Relaxed structures: Mg2TiO4

In Mg2TiO4, every Mg atom was replaced by Zn or Sn. Each began in the structure of Mg2TiO4, and the atoms and the lattice relaxed within its symmetry.

Mg2TiO4 (P-3m1), relaxed in HSE06 (our DFT code):
{"group": "P-3m1", "cell": {"a": 6.01, "c": 5.076}, "sites": [["Mg", "1a", 0, 0, 0], ["Mg", "3f", 0, 0.5, 0.5], ["O", "2d", "1/3", "2/3", 0.696], ["O", "6i", 0.1809, 0.3617, 0.2276], ["Ti", "2d", "1/3", "2/3", 0.0579]]}

Mg2TiO4 (P-3m1), relaxed in optB86b-vdW (VASP):
{"group": "P-3m1", "cell": {"a": 6.011, "c": 5.098}, "sites": [["Mg", "1a", 0, 0, 0], ["Mg", "3f", 0, 0.5, 0.5], ["O", "2d", "1/3", "2/3", 0.695], ["O", "6i", 0.1792, 0.3585, 0.2293], ["Ti", "2d", "1/3", "2/3", 0.0576]]}

Mg2TiO4 (P-3m1), relaxed in BEEF-vdW (VASP):
{"group": "P-3m1", "cell": {"a": 6.086, "c": 5.133}, "sites": [["Mg", "1a", 0, 0, 0], ["Mg", "3f", 0, 0.5, 0.5], ["O", "2d", "1/3", "2/3", 0.6954], ["O", "6i", 0.1804, 0.3607, 0.2283], ["Ti", "2d", "1/3", "2/3", 0.0581]]}

Mg2TiO4 (P-3m1), relaxed in r2SCAN+rVV10 (our DFT code):
{"group": "P-3m1", "cell": {"a": 5.977, "c": 5.075}, "sites": [["Mg", "1a", 0, 0, 0], ["Mg", "3f", 0, 0.5, 0.5], ["O", "2d", "1/3", "2/3", 0.6948], ["O", "6i", 0.1795, 0.3589, 0.229], ["Ti", "2d", "1/3", "2/3", 0.0572]]}

Mg2TiO4 (P-3m1), relaxed in CAM-B3LYP (our DFT code):
{"group": "P-3m1", "cell": {"a": 6.0, "c": 5.068}, "sites": [["Mg", "1a", 0, 0, 0], ["Mg", "3f", 0, 0.5, 0.5], ["O", "2d", "1/3", "2/3", 0.6951], ["O", "6i", 0.1809, 0.3619, 0.2272], ["Ti", "2d", "1/3", "2/3", 0.0575]]}

Mg2TiO4 (P-3m1), relaxed in LDA (CP2K):
{"group": "P-3m1", "cell": {"a": 5.971, "c": 5.051}, "sites": [["Mg", "1a", 0, 0, 0], ["Mg", "3f", 0, 0.5, 0.5], ["O", "2d", "1/3", "2/3", 0.6942], ["O", "6i", 0.1802, 0.3605, 0.2277], ["Ti", "2d", "1/3", "2/3", 0.0563]]}

Zn2TiO4 (P-3m1), unstable to distortion according to a learned potential, relaxed in HSE06 (our DFT code):
{"group": "P-3m1", "cell": {"a": 6.052, "c": 5.094}, "sites": [["O", "2d", "1/3", "2/3", 0.6937], ["O", "6i", 0.1796, 0.3592, 0.2198], ["Ti", "2d", "1/3", "2/3", 0.0602], ["Zn", "1a", 0, 0, 0], ["Zn", "3f", 0, 0.5, 0.5]]}

Zn2TiO4 (P-3m1), unstable to distortion according to a learned potential, relaxed in PBEsol (our DFT code):
{"group": "P-3m1", "cell": {"a": 6.013, "c": 5.072}, "sites": [["O", "2d", "1/3", "2/3", 0.6916], ["O", "6i", 0.1774, 0.3547, 0.2208], ["Ti", "2d", "1/3", "2/3", 0.0611], ["Zn", "1a", 0, 0, 0], ["Zn", "3f", 0, 0.5, 0.5]]}

Zn2TiO4 (P-3m1), unstable to distortion according to a learned potential, relaxed in r2SCAN (our DFT code):
{"group": "P-3m1", "cell": {"a": 6.02, "c": 5.094}, "sites": [["O", "2d", "1/3", "2/3", 0.6917], ["O", "6i", 0.1779, 0.3559, 0.221], ["Ti", "2d", "1/3", "2/3", 0.0598], ["Zn", "1a", 0, 0, 0], ["Zn", "3f", 0, 0.5, 0.5]]}

Zn2TiO4 (P-3m1), unstable to distortion according to a learned potential, relaxed in r2SCAN+rVV10 (our DFT code):
{"group": "P-3m1", "cell": {"a": 5.993, "c": 5.085}, "sites": [["O", "2d", "1/3", "2/3", 0.692], ["O", "6i", 0.1773, 0.3547, 0.2216], ["Ti", "2d", "1/3", "2/3", 0.0598], ["Zn", "1a", 0, 0, 0], ["Zn", "3f", 0, 0.5, 0.5]]}

Zn2TiO4 (P-3m1), unstable to distortion according to a learned potential, relaxed in CAM-B3LYP (our DFT code):
{"group": "P-3m1", "cell": {"a": 6.055, "c": 5.091}, "sites": [["O", "2d", "1/3", "2/3", 0.6923], ["O", "6i", 0.18, 0.36, 0.2188], ["Ti", "2d", "1/3", "2/3", 0.0594], ["Zn", "1a", 0, 0, 0], ["Zn", "3f", 0, 0.5, 0.5]]}

Sn2TiO4 (P-3m1), unstable to distortion according to a learned potential, relaxed in PBEsol (our DFT code):
{"group": "P-3m1", "cell": {"a": 6.8, "c": 5.788}, "sites": [["O", "2d", "1/3", "2/3", 0.7466], ["O", "6i", 0.1945, 0.389, 0.2062], ["Sn", "1a", 0, 0, 0], ["Sn", "3f", 0, 0.5, 0.5], ["Ti", "2d", "1/3", "2/3", 0.0633]]}

Sn2TiO4 (P-3m1), unstable to distortion according to a learned potential, relaxed in r2SCAN (our DFT code):
{"group": "P-3m1", "cell": {"a": 6.854, "c": 5.796}, "sites": [["O", "2d", "1/3", "2/3", 0.7448], ["O", "6i", 0.1955, 0.3911, 0.2045], ["Sn", "1a", 0, 0, 0], ["Sn", "3f", 0, 0.5, 0.5], ["Ti", "2d", "1/3", "2/3", 0.062]]}

Sn2TiO4 (P-3m1), unstable to distortion according to a learned potential, relaxed in optB86b-vdW (VASP):
{"group": "P-3m1", "cell": {"a": 6.855, "c": 5.812}, "sites": [["O", "2d", "1/3", "2/3", 0.7456], ["O", "6i", 0.1945, 0.389, 0.2052], ["Sn", "1a", 0, 0, 0], ["Sn", "3f", 0, 0.5, 0.5], ["Ti", "2d", "1/3", "2/3", 0.0628]]}

Sn2TiO4 (P-3m1), unstable to distortion according to a learned potential, relaxed in BEEF-vdW (VASP):
{"group": "P-3m1", "cell": {"a": 7.017, "c": 5.832}, "sites": [["O", "2d", "1/3", "2/3", 0.7456], ["O", "6i", 0.1966, 0.3931, 0.204], ["Sn", "1a", 0, 0, 0], ["Sn", "3f", 0, 0.5, 0.5], ["Ti", "2d", "1/3", "2/3", 0.0636]]}

Sn2TiO4 (P-3m1), unstable to distortion according to a learned potential, relaxed in r2SCAN+rVV10 (our DFT code):
{"group": "P-3m1", "cell": {"a": 6.803, "c": 5.798}, "sites": [["O", "2d", "1/3", "2/3", 0.7451], ["O", "6i", 0.1947, 0.3895, 0.2047], ["Sn", "1a", 0, 0, 0], ["Sn", "3f", 0, 0.5, 0.5], ["Ti", "2d", "1/3", "2/3", 0.0616]]}

Sn2TiO4 (P-3m1), unstable to distortion according to a learned potential, relaxed in CAM-B3LYP (our DFT code):
{"group": "P-3m1", "cell": {"a": 6.965, "c": 5.747}, "sites": [["O", "2d", "1/3", "2/3", 0.7435], ["O", "6i", 0.1982, 0.3964, 0.2026], ["Sn", "1a", 0, 0, 0], ["Sn", "3f", 0, 0.5, 0.5], ["Ti", "2d", "1/3", "2/3", 0.0621]]}

Sn2TiO4 (P-3m1), unstable to distortion according to a learned potential, relaxed in LDA (CP2K):
{"group": "P-3m1", "cell": {"a": 6.747, "c": 5.727}, "sites": [["O", "2d", "1/3", "2/3", 0.7434], ["O", "6i", 0.1945, 0.3891, 0.2059], ["Sn", "1a", 0, 0, 0], ["Sn", "3f", 0, 0.5, 0.5], ["Ti", "2d", "1/3", "2/3", 0.0615]]}
